Relaxed structures: BeSiP2

Films of BeSiP2 with (11-20) faces were cut to different thicknesses. Each has the bulk's composition, and bare surfaces. Indices refer to the conventional cell of the ordered crystal (R3m). The in-plane lattice was held at the bulk's, and all atoms relaxed.

The (11-20) surface of BeSiP2 (R3m), 5.4 Å film, relaxed in PBEsol (VASP):
12
Lattice="6.2078 0.0005 0 -2.0937 5.8821 0 0 0 16.6113" pbc="T T F"
P 3.122 2.254 6.35
P -1.088 5.059 6.268
Si 2.829 0.124 6.887
Be 5.054 3.038 6.91
P 0.045 2.058 8.306
Si 2.134 2.822 8.306
P 2.319 5.123 8.306
Be -1.722 5.813 8.306
Si 2.829 0.124 9.724
Be 5.054 3.038 9.702
P 3.122 2.254 10.262
P -1.088 5.059 10.343

The (11-20) surface of BeSiP2 (R3m), 7.2 Å film, relaxed in PBEsol (VASP):
16
Lattice="6.2078 0.0005 0 -2.0937 5.8821 0 0 0 18.4169" pbc="T T F"
P -1.125 5.074 6.2
P 3.147 2.239 6.397
Si 2.762 0.105 6.895
Be 5.062 3.098 6.974
Si 2.067 2.866 8.246
Be -1.857 5.848 8.195
P 2.241 5.152 8.285
P 0.009 2.089 8.379
P -1.038 5.031 10.037
P 3.288 2.211 10.132
Be -0.81 2.907 10.222
Si 1.02 5.807 10.171
Be 6.109 0.157 11.443
Si 1.715 3.046 11.522
P 2.1 5.18 12.02
P -0.078 2.133 12.217

The (11-20) surface of BeSiP2 (R3m), 9.0 Å film, relaxed in PBEsol (VASP):
20
Lattice="6.2078 0.0005 0 -2.0937 5.8821 0 0 0 20.2225" pbc="T T F"
P -1.146 5.091 6.232
P 3.109 2.251 6.385
Si 2.744 0.127 6.903
Be 5.023 3.097 6.945
Be -1.847 5.866 8.248
P -0.024 2.098 8.325
Si 2.034 2.857 8.254
P 2.25 5.145 8.278
P 3.245 2.241 10.111
Be -0.879 2.92 10.111
P -1.055 5.069 10.111
Si 1.018 5.827 10.111
P -0.024 2.098 11.897
P 2.25 5.145 11.944
Si 2.034 2.857 11.968
Be -1.847 5.866 11.974
Si 2.744 0.127 13.319
Be 5.023 3.097 13.277
P 3.109 2.251 13.837
P -1.146 5.091 13.991

The (11-20) surface of BeSiP2 (R3m), 10.8 Å film, relaxed in PBEsol (VASP):
24
Lattice="6.2078 0.0005 0 -2.0937 5.8821 0 0 0 22.0282" pbc="T T F"
P -1.159 5.092 6.204
P 3.107 2.253 6.416
Si 2.722 0.122 6.906
Be 5.024 3.112 6.96
Be -1.874 5.874 8.214
P -0.033 2.104 8.35
Si 2.018 2.87 8.266
P 2.224 5.154 8.284
P 3.262 2.232 10.107
P -1.09 5.074 10.062
Si 0.975 5.821 10.119
Be -0.868 2.94 10.15
Si 2.022 2.88 11.909
P 2.215 5.173 11.921
Be -1.915 5.882 11.878
P -0.043 2.133 11.966
P 3.271 2.213 13.744
P -1.08 5.045 13.678
Be -0.828 2.933 13.814
Si 0.971 5.811 13.762
Be 6.071 0.171 15.068
Si 1.675 3.063 15.122
P 2.06 5.194 15.612
P -0.112 2.151 15.825
